Relaxed structures: YInSe3

In YInSe3, one Se atom in 27 (next to 1 In) was replaced by Sb or Te. All runs used one cell of 45 atoms, in which the atoms and the lattice relaxed.

YInSe3 (P3m1), relaxed in rVV10:
{"group": "P3m1", "cell": {"a": 4.211, "c": 9.636}, "sites": [["In", "1c", "2/3", "1/3", 0.4353], ["Se", "1a", 0, 0, 0.5555], ["Se", "1b", "1/3", "2/3", 0.8448], ["Se", "1c", "2/3", "1/3", 0.1659], ["Y", "1a", 0, 0, 0.9919]]}

YInSe3 (P3m1), relaxed in r2SCAN+rVV10:
{"group": "P3m1", "cell": {"a": 4.146, "c": 9.655}, "sites": [["In", "1c", "2/3", "1/3", 0.432], ["Se", "1a", 0, 0, 0.5478], ["Se", "1b", "1/3", "2/3", 0.8494], ["Se", "1c", "2/3", "1/3", 0.1694], ["Y", "1a", 0, 0, 0.9949]]}

Sb substituting for Se (next to 1 In) in YInSe3 (P3m1), 1 in 27, spin-polarized, relaxed in r2SCAN+D3(BJ):
{"group": "R3m", "cell": {"a": 12.434, "c": 29.257}, "sites": [["In", "3a", 0, 0, 0.04], ["In", "3a", 0, 0, 0.3656], ["In", "3a", 0, 0, 0.6992], ["In", "18c", 0.0012, 0.3366, 0.6987], ["Sb", "3a", 0, 0, 0.9484], ["Se", "3a", 0, 0, 0.2788], ["Se", "3a", 0, 0, 0.6126], ["Se", "9b", 0.1043, 0.5521, 0.7413], ["Se", "9b", 0.1097, 0.5549, 0.4029], ["Se", "9b", 0.1107, 0.5553, 0.0697], ["Se", "9b", 0.2159, 0.1079, 0.1715], ["Se", "9b", 0.2208, 0.4417, 0.5047], ["Se", "9b", 0.2216, 0.1108, 0.5073], ["Se", "18c", 0.0015, 0.3366, 0.6118], ["Y", "9b", 0.1061, 0.553, 0.5501], ["Y", "9b", 0.1105, 0.5553, 0.8884], ["Y", "9b", 0.111, 0.5555, 0.2217]]}

Sb substituting for Se (next to 1 In) in YInSe3 (P3m1), 1 in 27, spin-polarized, relaxed in rVV10:
{"group": "R3m", "cell": {"a": 12.632, "c": 29.166}, "sites": [["In", "3a", 0, 0, 0.0402], ["In", "3a", 0, 0, 0.3669], ["In", "3a", 0, 0, 0.7006], ["In", "18c", 0.0011, 0.3365, 0.7], ["Sb", "3a", 0, 0, 0.9466], ["Se", "3a", 0, 0, 0.2777], ["Se", "3a", 0, 0, 0.6117], ["Se", "9b", 0.1052, 0.5526, 0.7439], ["Se", "9b", 0.1097, 0.5548, 0.4058], ["Se", "9b", 0.1106, 0.5553, 0.0727], ["Se", "9b", 0.2154, 0.1077, 0.1697], ["Se", "9b", 0.2208, 0.4415, 0.5029], ["Se", "9b", 0.2213, 0.1107, 0.5056], ["Se", "18c", 0.0016, 0.3367, 0.6106], ["Y", "9b", 0.1055, 0.5527, 0.5487], ["Y", "9b", 0.1103, 0.5552, 0.8875], ["Y", "9b", 0.1111, 0.2221, 0.5541]]}

Sb substituting for Se (next to 1 In) in YInSe3 (P3m1), 1 in 27, spin-polarized, relaxed in r2SCAN+rVV10:
{"group": "R3m", "cell": {"a": 12.435, "c": 29.227}, "sites": [["In", "3a", 0, 0, 0.0403], ["In", "3a", 0, 0, 0.3657], ["In", "3a", 0, 0, 0.6993], ["In", "18c", 0.0012, 0.3366, 0.6988], ["Sb", "3a", 0, 0, 0.9485], ["Se", "3a", 0, 0, 0.2787], ["Se", "3a", 0, 0, 0.6126], ["Se", "9b", 0.1042, 0.5521, 0.7416], ["Se", "9b", 0.1097, 0.5548, 0.4031], ["Se", "9b", 0.1107, 0.5553, 0.0699], ["Se", "9b", 0.2159, 0.108, 0.1712], ["Se", "9b", 0.2208, 0.4416, 0.5044], ["Se", "9b", 0.2216, 0.1108, 0.5071], ["Se", "18c", 0.0015, 0.3367, 0.6117], ["Y", "9b", 0.1061, 0.5531, 0.55], ["Y", "9b", 0.1105, 0.5553, 0.8883], ["Y", "9b", 0.1111, 0.5555, 0.2217]]}

Te substituting for Se (next to 1 In) in YInSe3 (P3m1), 1 in 27, relaxed in r2SCAN+D3(BJ):
{"group": "R3m", "cell": {"a": 12.459, "c": 29.092}, "sites": [["In", "3a", 0, 0, 0.0425], ["In", "3a", 0, 0, 0.3655], ["In", "3a", 0, 0, 0.6991], ["In", "18c", 0.0004, 0.3346, 0.6987], ["Se", "3a", 0, 0, 0.2783], ["Se", "3a", 0, 0, 0.6121], ["Se", "9b", 0.104, 0.552, 0.7407], ["Se", "9b", 0.1103, 0.5551, 0.4034], ["Se", "9b", 0.111, 0.5555, 0.0701], ["Se", "9b", 0.2184, 0.1092, 0.1713], ["Se", "9b", 0.2214, 0.1107, 0.5064], ["Se", "9b", 0.2218, 0.4435, 0.5052], ["Se", "18c", 0.0013, 0.3339, 0.9449], ["Te", "3a", 0, 0, 0.9497], ["Y", "9b", 0.107, 0.5535, 0.5516], ["Y", "9b", 0.1108, 0.5554, 0.8874], ["Y", "9b", 0.1109, 0.5555, 0.221]]}

Te substituting for Se (next to 1 In) in YInSe3 (P3m1), 1 in 27, relaxed in rVV10:
{"group": "R3m", "cell": {"a": 12.656, "c": 29.024}, "sites": [["In", "3a", 0, 0, 0.0433], ["In", "3a", 0, 0, 0.3667], ["In", "3a", 0, 0, 0.7004], ["In", "18c", 0.0003, 0.3346, 0.6999], ["Se", "3a", 0, 0, 0.2772], ["Se", "3a", 0, 0, 0.611], ["Se", "9b", 0.1044, 0.5522, 0.7433], ["Se", "9b", 0.1103, 0.5552, 0.4062], ["Se", "9b", 0.111, 0.5555, 0.073], ["Se", "9b", 0.2182, 0.1091, 0.1697], ["Se", "9b", 0.2212, 0.1106, 0.5047], ["Se", "9b", 0.2217, 0.4434, 0.5034], ["Se", "18c", 0.0012, 0.3337, 0.9437], ["Te", "3a", 0, 0, 0.9484], ["Y", "9b", 0.1068, 0.5534, 0.5503], ["Y", "9b", 0.1107, 0.5553, 0.8865], ["Y", "9b", 0.1109, 0.5555, 0.22]]}

Te substituting for Se (next to 1 In) in YInSe3 (P3m1), 1 in 27, relaxed in r2SCAN+rVV10:
{"group": "R3m", "cell": {"a": 12.46, "c": 29.076}, "sites": [["In", "3a", 0, 0, 0.0427], ["In", "3a", 0, 0, 0.3655], ["In", "3a", 0, 0, 0.6992], ["In", "18c", 0.0004, 0.3346, 0.6988], ["Se", "3a", 0, 0, 0.2782], ["Se", "3a", 0, 0, 0.6121], ["Se", "9b", 0.104, 0.552, 0.7409], ["Se", "9b", 0.1103, 0.5551, 0.4036], ["Se", "9b", 0.111, 0.5555, 0.0703], ["Se", "9b", 0.2184, 0.1092, 0.1711], ["Se", "9b", 0.2213, 0.1107, 0.5062], ["Se", "9b", 0.2218, 0.4435, 0.505], ["Se", "18c", 0.0013, 0.3339, 0.9448], ["Te", "3a", 0, 0, 0.9498], ["Y", "9b", 0.107, 0.5535, 0.5515], ["Y", "9b", 0.1108, 0.5554, 0.8873], ["Y", "9b", 0.1109, 0.5555, 0.221]]}
